Relaxed structures: AsNbO4

One point defect at a time was put into AsNbO4: O vacancy (site 1 of 4); O vacancy (site 2 of 4); As-on-Nb antisite. The perfect cell has 24 atoms. Its lattice was held, and the atoms relaxed.

A neutral O vacancy (site 1 of 4) in AsNbO4 (Pc), 24-atom cell, relaxed in HSE06:
23
Lattice="-4.0121 0 -5.5291 5.1074 5.4879 -0.0502 5.1074 -5.4879 -0.0502" pbc="T T T"
Nb 1.111 1.029 -5.479
As 3.235 -1.674 -5.114
O 2.199 -3.127 -5.028
As -1.803 -1.687 -5.037
O 2.034 2.523 -4.797
O 2.174 4.973 -4.396
O 2.089 -0.6 -4.286
O 5.142 0.491 -4.234
O 0.037 0.513 -4.027
O 4.331 -2.038 -3.697
O 4.329 3.486 -3.667
Nb 5.739 -1.001 -3.095
Nb 0.564 -0.944 -2.765
As 2.788 1.699 -2.336
O 1.57 -2.419 -2.169
O 1.769 3.183 -2.232
As 7.322 1.416 -1.778
O 1.566 0.61 -1.593
O 5.14 -0.263 -1.494
O 4.654 4.878 -1.285
O 3.801 -3.572 -1.001
O 3.772 1.971 -0.852
Nb 5.141 -4.549 -0.132

A neutral O vacancy (site 1 of 4) in AsNbO4 (Pc), 24-atom cell, relaxed in PBEsol:
23
Lattice="-4.071 0 -5.5116 5.0691 5.4893 0.0319 5.0691 -5.4893 0.0319" pbc="T T T"
Nb 1.032 1.036 -5.408
As 3.157 -1.669 -5.055
As -1.794 -1.649 -5.048
O 2.075 -3.101 -4.909
O 2.017 2.512 -4.74
O 2.067 4.976 -4.291
O 2.035 -0.555 -4.181
O -0.059 0.524 -3.952
O 4.996 0.496 -3.99
O 4.229 -2.119 -3.61
O 4.262 3.466 -3.553
Nb 5.604 -1.069 -2.955
Nb 0.515 -0.934 -2.711
As 2.776 1.681 -2.308
O 1.711 3.151 -2.161
O 1.502 -2.418 -2.047
As 7.34 1.427 -1.732
O 1.542 0.567 -1.525
O 5.002 -0.335 -1.344
O 4.494 4.941 -1.176
O 3.732 -3.491 -0.847
O 3.753 2.007 -0.809
Nb 5.086 -4.542 -0.012

A neutral O vacancy (site 1 of 4) in AsNbO4 (Pc), 24-atom cell, relaxed in r2SCAN:
23
Lattice="-4.038 0 -5.5422 5.096 5.4942 -0.0181 5.096 -5.4942 -0.0181" pbc="T T T"
Nb 1.089 1.038 -5.479
As 3.203 -1.675 -5.104
As -1.796 -1.65 -5.059
O 2.15 -3.115 -4.993
O 2.04 2.539 -4.818
O 2.137 4.985 -4.358
O 2.075 -0.586 -4.26
O 5.077 0.488 -4.149
O 0.014 0.542 -3.999
O 4.281 -2.091 -3.676
O 4.308 3.487 -3.647
Nb 5.677 -1.043 -3.047
Nb 0.545 -0.938 -2.754
As 2.785 1.68 -2.327
O 1.742 3.152 -2.221
O 1.543 -2.43 -2.125
As 7.355 1.427 -1.783
O 1.568 0.587 -1.561
O 5.071 -0.311 -1.436
O 4.589 4.907 -1.243
O 3.777 -3.529 -0.944
O 3.767 1.993 -0.849
Nb 5.12 -4.552 -0.077

A neutral O vacancy (site 2 of 4) in AsNbO4 (Pc), 24-atom cell, relaxed in HSE06:
23
Lattice="-4.0121 0 -5.5291 5.1074 5.4879 -0.0502 5.1074 -5.4879 -0.0502" pbc="T T T"
Nb 1.146 0.866 -5.578
As 3.12 -1.964 -5.073
As -1.823 -1.717 -5.064
O 2.275 2.277 -4.986
O 2.004 -0.691 -4.352
O 2.082 4.851 -4.364
O 0.083 0.616 -4.003
O 5.236 0.665 -4.046
O 4.363 -1.896 -3.707
O -0.767 -1.943 -3.599
Nb 5.676 -0.907 -2.852
Nb 0.544 -0.855 -2.813
As 2.714 -3.719 -2.372
As 2.741 1.705 -2.288
O 1.686 -2.253 -2.196
O 1.709 3.184 -2.208
O 6.663 0.668 -1.647
O 1.515 0.658 -1.508
O 4.661 -0.572 -1.291
O 4.596 4.908 -1.263
O 3.839 -3.48 -0.892
O 3.82 1.938 -0.852
Nb 5.03 -4.657 -0.08

A neutral O vacancy (site 2 of 4) in AsNbO4 (Pc), 24-atom cell, relaxed in PBEsol:
23
Lattice="-4.071 0 -5.5116 5.0691 5.4893 0.0319 5.0691 -5.4893 0.0319" pbc="T T T"
Nb 1.044 0.894 -5.478
As -1.846 -1.696 -5.067
As 3.048 -1.974 -4.968
O 2.172 2.309 -4.868
O 1.96 -0.641 -4.254
O 2.017 4.903 -4.252
O -0.032 0.617 -3.912
O 5.072 0.673 -3.849
O -0.812 -1.977 -3.571
O 4.284 -1.934 -3.6
Nb 0.488 -0.869 -2.746
Nb 5.591 -0.92 -2.704
As 2.693 -3.733 -2.371
As 2.726 1.697 -2.267
O 1.633 -2.274 -2.131
O 1.659 3.168 -2.126
O 1.486 0.62 -1.464
O 6.598 0.627 -1.522
O 4.545 -0.577 -1.158
O 4.486 4.882 -1.115
O 3.815 -3.447 -0.832
O 3.784 1.98 -0.8
Nb 4.97 -4.649 0.011

A neutral O vacancy (site 2 of 4) in AsNbO4 (Pc), 24-atom cell, relaxed in r2SCAN:
23
Lattice="-4.038 0 -5.5422 5.096 5.4942 -0.0181 5.096 -5.4942 -0.0181" pbc="T T T"
Nb 1.103 0.887 -5.558
As -1.836 -1.698 -5.08
As 3.093 -1.957 -5.045
O 2.235 2.309 -4.964
O 2.002 -0.665 -4.321
O 2.062 4.883 -4.331
O 0.036 0.62 -3.983
O 5.17 0.677 -3.975
O 4.337 -1.918 -3.694
O -0.788 -1.962 -3.611
Nb 0.521 -0.867 -2.792
Nb 5.646 -0.918 -2.8
As 2.706 -3.741 -2.37
As 2.736 1.692 -2.29
O 1.662 -2.281 -2.18
O 1.695 3.169 -2.194
O 6.653 0.643 -1.592
O 1.51 0.643 -1.493
O 4.615 -0.581 -1.24
O 4.558 4.897 -1.206
O 3.825 -3.467 -0.885
O 3.812 1.965 -0.852
Nb 5.006 -4.652 -0.037

A neutral As-on-Nb antisite in AsNbO4 (Pc), 24-atom cell, relaxed in HSE06:
24
Lattice="-4.0121 0 -5.5291 5.1074 5.4879 -0.0502 5.1074 -5.4879 -0.0502" pbc="T T T"
As 3.316 -1.717 -5.073
As 3.155 3.607 -5.133
O 2.243 -3.185 -4.981
O 2.101 2.103 -4.847
O 2.103 -0.589 -4.423
O 2.022 4.753 -4.381
O 0.083 0.536 -4.208
O 5.226 0.555 -4.084
O -0.791 -1.986 -3.674
O 4.308 -1.926 -3.525
Nb 0.513 -0.859 -2.912
Nb 5.688 -0.894 -2.794
As 2.688 -3.73 -2.302
O 1.674 -2.243 -2.269
As 2.83 1.697 -2.239
O 1.751 3.241 -2.128
O 6.552 0.719 -1.554
O 1.572 0.647 -1.544
O -0.505 -0.468 -1.368
O 4.641 -0.514 -1.171
O 3.784 -3.494 -0.866
O 3.957 1.995 -0.816
Nb 5.12 -4.586 -0.081
As 5.121 0.85 -0.095

A neutral As-on-Nb antisite in AsNbO4 (Pc), 24-atom cell, relaxed in PBEsol:
24
Lattice="-4.071 0 -5.5116 5.0691 5.4893 0.0319 5.0691 -5.4893 0.0319" pbc="T T T"
As -1.967 -1.846 -5.079
As 3.255 -1.731 -5.008
O 2.138 -3.18 -4.85
O 2.01 2.159 -4.713
O 2.028 -0.56 -4.341
O 1.958 4.821 -4.262
O -0.012 0.564 -4.1
O 5.031 0.532 -3.916
O -0.829 -2.014 -3.636
O 4.214 -1.995 -3.421
Nb 0.463 -0.862 -2.847
Nb 5.583 -0.934 -2.665
As 2.687 -3.726 -2.276
O 1.625 -2.253 -2.189
As 2.813 1.675 -2.208
O 1.707 3.211 -2.046
O 1.534 0.594 -1.492
O 6.49 0.684 -1.431
O 4.471 5.024 -1.286
O 4.532 -0.527 -1.072
O 3.748 -3.445 -0.799
O 3.931 2.03 -0.751
Nb 5.062 -4.577 0.013
As 5.112 0.867 -0.016

A neutral As-on-Nb antisite in AsNbO4 (Pc), 24-atom cell, relaxed in r2SCAN:
24
Lattice="-4.038 0 -5.5422 5.096 5.4942 -0.0181 5.096 -5.4942 -0.0181" pbc="T T T"
As -1.967 -1.863 -5.098
As 3.295 -1.711 -5.06
O 2.205 -3.17 -4.955
O 2.054 2.141 -4.814
O 2.084 -0.571 -4.396
O 2.004 4.786 -4.345
O 0.042 0.553 -4.187
O 5.155 0.557 -4.027
O -0.809 -2.005 -3.686
O 4.272 -1.958 -3.505
Nb 0.492 -0.866 -2.9
Nb 5.651 -0.917 -2.748
As 2.684 -3.744 -2.295
O 1.654 -2.264 -2.254
As 2.826 1.679 -2.232
O 1.739 3.218 -2.109
O 1.567 0.623 -1.523
O 6.538 0.703 -1.498
O -0.542 -0.474 -1.353
O 4.603 -0.527 -1.128
O 3.773 -3.473 -0.856
O 3.953 2.011 -0.801
As 5.118 0.864 -0.064
Nb 5.101 -4.581 -0.043
